Orthorhombic WAlSe4 from first principles

WAlSe4 was built from WAlO4 (P21/c) by rearranging the Al and W atoms into a pattern of space group Pmmm, then replacing O by Se.

Structure relaxed by r2SCAN in the program VASP. Also run on that structure: the hybrid HSE06 (VASP). Relaxed separately: PBEsol (VASP) and the machine-learned potential PET-OMAD-S.

Computing times, on virtual CPUs of a shared Intel Xeon server
Method | k-points | One run
r2SCAN (VASP) | 10×5×4 | not given
r2SCAN (GPAW) | 10×5×4 | 19 min on 8 CPUs
PBEsol (VASP) | 10×5×4 | not given
HSE06 (VASP) | 10×6×4 | not given
PET-OMAD-S | n/a | under 1 s on 1 CPU
One run is the wall time to compute the 12-atom cell from scratch, at fixed geometry with those k-points, plus any analysis of its bands, orbitals and charges, which differs between methods. HSE06 (VASP) takes its exact exchange from every second k-point along each axis.

A machine-learned potential finds that this structure, once disturbed, distorts and gains at least 66 meV per atom. HSE06 tends to make a metal's bands too wide and its moments too large, so a GGA is often nearer to measurement. The density of states is a broadened average over interpolated bands, and can be 20% or more from the value at the Fermi level itself.

The crystal is orthorhombic (Pmmm). Its primitive cell in POSCAR format:
WAlSe4
1.0
2.0299 0 3.0072
5.0266 6.0646 -3.3931
-4.9903 6.0208 3.3686
Se Al W
8 2 2
Direct
0.9989 0.0069 0.6974
0.9989 0.5069 0.2066
0.9989 0.5069 0.7968
0.9989 0.0069 0.306
0.4989 0.2115 0.0017
0.4989 0.7066 0.5017
0.4989 0.3073 0.5017
0.4989 0.8024 0.0017
0.4989 0.0069 0.5017
0.9989 0.0069 0.0017
0.4989 0.5069 0.0017
0.9989 0.5069 0.5017

At 0 K, PET-OMAD-S finds a vibration that is very soft or unstable.

Property | Method and value
Formation energy (eV/atom) | r2SCAN gives −0.367, PBEsol gives −0.292
Volume per atom (Å³) | r2SCAN gives 22.08, PBEsol gives 21.69, PET-OMAD-S gives 21.61
Density of states within 0.4 eV of E_F (states/eV per atom) | r2SCAN gives 0.52, HSE06 gives 0.37, PBEsol gives 0.55

It has no band gap in r2SCAN, and the states at the Fermi level are mainly W d and Se p. It has none in HSE06 either.